Orthorhombic Tm3Fe2Si3 from first principles

The starting structure is Materials Project mp-1207959.

VASP relaxed the atoms and the lattice in PBE, with PBE PAW potentials (Si, Fe_pv, Tm_3), a 520 eV cutoff, Gaussian smearing of 0.1 eV and 7×7×2 k-points along the computed cell's own vectors. The spins are collinear and spin–orbit coupling is left out, so no moment has an orbital part. An atom's moment is the part within a sphere round it, so the atoms' moments needn't add up to the cell's. In a test, a search of spin orders like the one below ended with antiparallel spins for three in four known antiferromagnets, and with parallel ones for seven in eight ferromagnets.

Computing times, on virtual CPUs of a shared server
Method | k-points | Work | Runs | Total CPU time
PBE (VASP) | 7×7×2 | 1 cell of 16 atoms, relaxed | 4 | 3.1 h
A total includes any relaxation, mostly from another method's geometry, and further runs for band edges, spin states, other properties or references, whose cells and meshes can differ.

The 4f electrons of Tm are frozen in the core, as in Tm³⁺, so no computed moment includes theirs. By Hund's rules the free ion has 7 μB, from spin and orbit together, and a crystal's field can lower that. The PBE formation energy is against the pure elements, each relaxed by the same method, and has no fitted corrections. In a test on known compounds, such values lay typically 0.05 eV per atom from measured enthalpies, and over 0.18 in one case of ten. It doesn't show whether the crystal is stable against other compounds.

Net spin moment of the 16-atom cell, without the 4f electrons of Tm: PBE gives 0.00 μB
Formation energy: PBE gives −0.694 eV/atom
Volume: PBE gives 17.60 Å³ per atom

In PBE the state given has no atom with a moment of 0.1 μB or more, and no gap or one of under 0.1 eV. Its spins started with sizes of 3 μB on Fe. The crystal was first relaxed from a start with parallel spins, and two other patterns of signs were then tried at that geometry. The first state is the one given. The nearest other had antiparallel spins that cancel, and lay within 1 meV per atom of Fe of it, above or below. So small a difference leaves the true order open. The relaxation kept the symmetry of the atoms and their starting spins. Any distortions of under 0.02 Å were then averaged out.

The crystal is orthorhombic, Cmcm (No. 63), with a = 4.054 Å, b = 10.341 Å, c = 13.433 Å. These and the sites are of the conventional cell, and the computed one has 16 atoms.

Element | Site | Position | Spin moment in PBE, without the 4f electrons of Tm (μB)
Si | 4c | 0, 0.3255, 1/4 | 0.00
Si | 8f | 0, 0.6231, 0.0397 | 0.00
Fe | 8f | 0, 0.2142, 0.0808 | 0.00
Tm | 4c | 0, 0.6358, 1/4 | 0.00
Tm | 8f | 0, 0.0808, 0.6120 | 0.00